SrAgAuAl3 (P63/mmc)

SrAgAuAl3 was built from SrCu2Al3 (P6/mmm) by replacing Cu by Pd, then replacing Pd by Ag, then replacing 50% of the Ag by Au in an ordered pattern.

Method
We optimised the atoms and lattice with plane-wave r2SCAN in our DFT code, keeping the symmetry. For comparison we relaxed it with the hybrid HSE06 (our DFT code) and PBEsol (our DFT code).

Computing times, on virtual CPUs of a shared Intel Xeon server
Method | k-points | One run
r2SCAN (our DFT code) | 6×6×4 | 2.1 min on 1 CPU
r2SCAN (VASP) | 6×6×4 | not given
PBEsol (our DFT code) | 6×6×4 | 50 s on 1 CPU
r2SCAN+SOC (our DFT code) | 6×6×4 | 3.4 min on 6 CPUs
MS-PBEl (VASP) | 6×6×4 | not given
HSE06 (our DFT code) | 6×6×4 | 2.1 min on 6 CPUs
HSE12 (our DFT code) | 6×6×4 | 2 min on 6 CPUs
One run is the wall time to compute the 12-atom cell from scratch, at fixed geometry with those k-points, plus any analysis of its bands, orbitals and charges, which differs between methods.

HSE06 tends to make a metal's bands too wide and its moments too large, so a GGA is often nearer to measurement. The density of states is a broadened average over interpolated bands, and can be 20% or more from the value at the Fermi level itself.

Structure
The crystal is hexagonal (P63/mmc). Its primitive cell in POSCAR format:
SrAgAuAl3
1.0
5.6266 0 0
-2.8133 4.8728 0
0 0 8.747
Al Au Ag Sr
6 2 2 2
Direct
0.5 0 0.25
0.5 0 0.75
0.5 0.5 0.25
0.5 0.5 0.75
0 0.5 0.25
0 0.5 0.75
0.3333 0.6667 0
0.6667 0.3333 0.5
0.3333 0.6667 0.5
0.6667 0.3333 0
0 0 0
0 0 0.5

Properties
Property | Method and value
Formation energy (eV/atom) | r2SCAN gives −0.444, HSE06 gives −0.416, PBEsol gives −0.435
Volume per atom (Å³) | r2SCAN gives 19.99, HSE06 gives 20.13, PBEsol gives 19.63
Bulk modulus (GPa) | HSE06 gives 78, PBEsol gives 83
Density of states within 0.4 eV of E_F (states/eV per atom) | r2SCAN gives 0.29, HSE06 gives 0.25, PBEsol gives 0.31
Shear modulus (GPa) | HSE06 gives 48, PBEsol gives 47
Debye temperature from elasticity (K) | HSE06 gives 329, PBEsol gives 327

It has no band gap in r2SCAN. It has none in HSE06 or HSE12 either.

Stability
At 0 K, r2SCAN finds no imaginary vibration at the zone centre.